Relaxed structures: Ti6CSb

In Ti6CSb, every Ti atom was replaced by Zr or Ta. Each began in the structure of Ti6CSb, and the atoms and the lattice relaxed within its symmetry.

Ti6CSb (R-3), relaxed in optB88-vdW (VASP):
{"group": "R-3", "cell": {"a": 8.019, "c": 7.013}, "sites": [["C", "3a", 0, 0, 0], ["Sb", "3b", 0, 0, 0.5], ["Ti", "18f", 0.0786, 0.5763, 0.8209]]}

Ti6CSb (R-3), relaxed in r2SCAN+rVV10 (VASP):
{"group": "R-3", "cell": {"a": 7.994, "c": 7.012}, "sites": [["C", "3a", 0, 0, 0], ["Sb", "3b", 0, 0, 0.5], ["Ti", "18f", 0.079, 0.5756, 0.8214]]}

Ti6CSb (R-3), relaxed in TM (VASP):
{"group": "R-3", "cell": {"a": 7.939, "c": 7.041}, "sites": [["C", "3a", 0, 0, 0], ["Sb", "3b", 0, 0, 0.5], ["Ti", "18f", 0.0814, 0.5847, 0.825]]}

Ti6CSb (R-3), relaxed in HISS+SOC (our DFT code):
{"group": "R-3", "cell": {"a": 7.945, "c": 6.956}, "sites": [["C", "3a", 0, 0, 0], ["Sb", "3b", 0, 0, 0.5], ["Ti", "18f", 0.0782, 0.5714, 0.8197]]}

Ti6CSb (R-3), relaxed in vdW-DF-cx (SIESTA):
{"group": "R-3", "cell": {"a": 7.963, "c": 6.998}, "sites": [["C", "3a", 0, 0, 0], ["Sb", "3b", 0, 0, 0.5], ["Ti", "18f", 0.0798, 0.58, 0.8222]]}

Zr6CSb (R-3), relaxed in optB88-vdW (VASP):
{"group": "R-3", "cell": {"a": 8.7, "c": 7.659}, "sites": [["C", "3a", 0, 0, 0], ["Sb", "3b", 0, 0, 0.5], ["Zr", "18f", 0.0799, 0.5778, 0.821]]}

Zr6CSb (R-3), relaxed in r2SCAN+rVV10 (VASP):
{"group": "R-3", "cell": {"a": 8.696, "c": 7.644}, "sites": [["C", "3a", 0, 0, 0], ["Sb", "3b", 0, 0, 0.5], ["Zr", "18f", 0.0796, 0.5738, 0.8203]]}

Zr6CSb (R-3), relaxed in TM (VASP):
{"group": "R-3", "cell": {"a": 8.623, "c": 7.665}, "sites": [["C", "3a", 0, 0, 0], ["Sb", "3b", 0, 0, 0.5], ["Zr", "18f", 0.082, 0.5812, 0.8234]]}

Zr6CSb (R-3), relaxed in HISS+SOC (our DFT code):
{"group": "R-3", "cell": {"a": 8.694, "c": 7.64}, "sites": [["C", "3a", 0, 0, 0], ["Sb", "3b", 0, 0, 0.5], ["Zr", "18f", 0.0792, 0.5677, 0.8188]]}

Zr6CSb (R-3), relaxed in vdW-DF-cx (SIESTA):
{"group": "R-3", "cell": {"a": 8.619, "c": 7.632}, "sites": [["C", "3a", 0, 0, 0], ["Sb", "3b", 0, 0, 0.5], ["Zr", "18f", 0.0812, 0.5822, 0.8227]]}

Ta6CSb (R-3), relaxed in PBEsol (our DFT code):
{"group": "R-3", "cell": {"a": 7.9, "c": 7.396}, "sites": [["C", "3a", 0, 0, 0], ["Sb", "3b", 0, 0, 0.5], ["Ta", "18f", 0.0479, 0.805, 0.1658]]}

Ta6CSb (R-3), relaxed in optB88-vdW (VASP):
{"group": "R-3", "cell": {"a": 7.99, "c": 7.462}, "sites": [["C", "3a", 0, 0, 0], ["Sb", "3b", 0, 0, 0.5], ["Ta", "18f", 0.0468, 0.8036, 0.1652]]}

Ta6CSb (R-3), relaxed in r2SCAN+rVV10 (VASP):
{"group": "R-3", "cell": {"a": 7.962, "c": 7.395}, "sites": [["C", "3a", 0, 0, 0], ["Sb", "3b", 0, 0, 0.5], ["Ta", "18f", 0.0498, 0.8059, 0.1652]]}

Ta6CSb (R-3), relaxed in TM (VASP):
{"group": "R-3", "cell": {"a": 7.924, "c": 7.401}, "sites": [["C", "3a", 0, 0, 0], ["Sb", "3b", 0, 0, 0.5], ["Ta", "18f", 0.0491, 0.806, 0.1659]]}

Ta6CSb (R-3), relaxed in HSE06 (our DFT code):
{"group": "R-3", "cell": {"a": 7.958, "c": 7.397}, "sites": [["C", "3a", 0, 0, 0], ["Sb", "3b", 0, 0, 0.5], ["Ta", "18f", 0.0525, 0.8082, 0.1644]]}

Ta6CSb (R-3), relaxed in HISS+SOC (our DFT code):
{"group": "R-3", "cell": {"a": 7.963, "c": 7.346}, "sites": [["C", "3a", 0, 0, 0], ["Sb", "3b", 0, 0, 0.5], ["Ta", "18f", 0.0541, 0.8095, 0.1637]]}

Zr6CSb (R-3), held on the lattice of Ti6CSb, relaxed in r2SCAN (our DFT code):
{"group": "R-3", "cell": {"a": 8.004, "c": 7.022}, "sites": [["C", "3a", 0, 0, 0], ["Sb", "3b", 0, 0, 0.5], ["Zr", "18f", 0.0705, 0.8172, 0.164]]}

Zr6CSb (R-3), held on the lattice of Ti6CSb, relaxed in PBEsol (our DFT code):
{"group": "R-3", "cell": {"a": 7.93, "c": 6.969}, "sites": [["C", "3a", 0, 0, 0], ["Sb", "3b", 0, 0, 0.5], ["Zr", "18f", 0.0642, 0.8123, 0.1658]]}

Zr6CSb (R-3), held on the lattice of Ti6CSb, relaxed in optB88-vdW (VASP):
{"group": "R-3", "cell": {"a": 8.022, "c": 7.012}, "sites": [["C", "3a", 0, 0, 0], ["Sb", "3b", 0, 0, 0.5], ["Zr", "18f", 0.0662, 0.8133, 0.1644]]}

Zr6CSb (R-3), held on the lattice of Ti6CSb, relaxed in r2SCAN+rVV10 (VASP):
{"group": "R-3", "cell": {"a": 7.994, "c": 7.011}, "sites": [["C", "3a", 0, 0, 0], ["Sb", "3b", 0, 0, 0.5], ["Zr", "18f", 0.0695, 0.8163, 0.1642]]}

Zr6CSb (R-3), held on the lattice of Ti6CSb, relaxed in TM (VASP):
{"group": "R-3", "cell": {"a": 7.942, "c": 7.04}, "sites": [["C", "3a", 0, 0, 0], ["Sb", "3b", 0, 0, 0.5], ["Zr", "18f", 0.0638, 0.8128, 0.1667]]}

Zr6CSb (R-3), held on the lattice of Ti6CSb, relaxed in HSE06 (our DFT code):
{"group": "R-3", "cell": {"a": 7.977, "c": 6.978}, "sites": [["C", "3a", 0, 0, 0], ["Sb", "3b", 0, 0, 0.5], ["Zr", "18f", 0.0718, 0.8183, 0.1627]]}

Zr6CSb (R-3), held on the lattice of Ti6CSb, relaxed in HISS+SOC (our DFT code):
{"group": "R-3", "cell": {"a": 7.945, "c": 6.957}, "sites": [["C", "3a", 0, 0, 0], ["Sb", "3b", 0, 0, 0.5], ["Zr", "18f", 0.0749, 0.8215, 0.1627]]}
